Relaxed structures: InSeS

Superlattices of InSeS and InSeTe were built with (001) interfaces. Each has n planes of S and then n of Te, and n was varied. Indices refer to the conventional cell of the ordered crystal (C2/m). Each stands free: its atoms and lattice relaxed, so the two kinds of layer share one in-plane lattice. The two pure crystals are given unstrained, in the same structure.

InSeS (C2/m), relaxed in r2SCAN:
{"group": "C2/m", "cell": {"a": 13.849, "b": 3.868, "c": 5.351, "beta": 96.34}, "sites": [["In", "4i", 0.1731, 0, 0.2227], ["S", "4i", 0.1978, 0, 0.7342], ["Se", "4i", 0.0294, 0.5, 0.2164]]}

InSeS (C2/m), relaxed in PBEsol:
{"group": "C2/m", "cell": {"a": 13.472, "b": 3.877, "c": 5.197, "beta": 92.71}, "sites": [["In", "4i", 0.168, 0, 0.239], ["S", "4i", 0.1999, 0, 0.7432], ["Se", "4i", 0.0209, 0.5, 0.2314]]}

In2Se2TeS (Cm), 1 + 1 superlattice, relaxed in PBEsol:
{"group": "Cm", "cell": {"a": 13.877, "b": 3.915, "c": 5.91, "beta": 101.37}, "sites": [["In", "2a", 0.1865, 0, 0.2043], ["In", "2a", 0.3255, 0.5, 0.8356], ["S", "2a", 0.3147, 0.5, 0.2637], ["Se", "2a", 0.0414, 0.5, 0.1957], ["Se", "2a", 0.4614, 0, 0.8028], ["Te", "2a", 0.1704, 0, 0.6978]]}

In2Se2TeS (C2/m), 2 + 2 superlattice, relaxed in PBEsol:
{"group": "C2/m", "cell": {"a": 14.143, "b": 3.921, "c": 11.327, "beta": 99.38}, "sites": [["In", "4i", 0.169, 0, 0.6202], ["In", "4i", 0.1765, 0, 0.0928], ["S", "4i", 0.1946, 0, 0.8684], ["Se", "4i", 0.0258, 0.5, 0.6047], ["Se", "4i", 0.0406, 0.5, 0.1001], ["Te", "4i", 0.1776, 0, 0.3563]]}
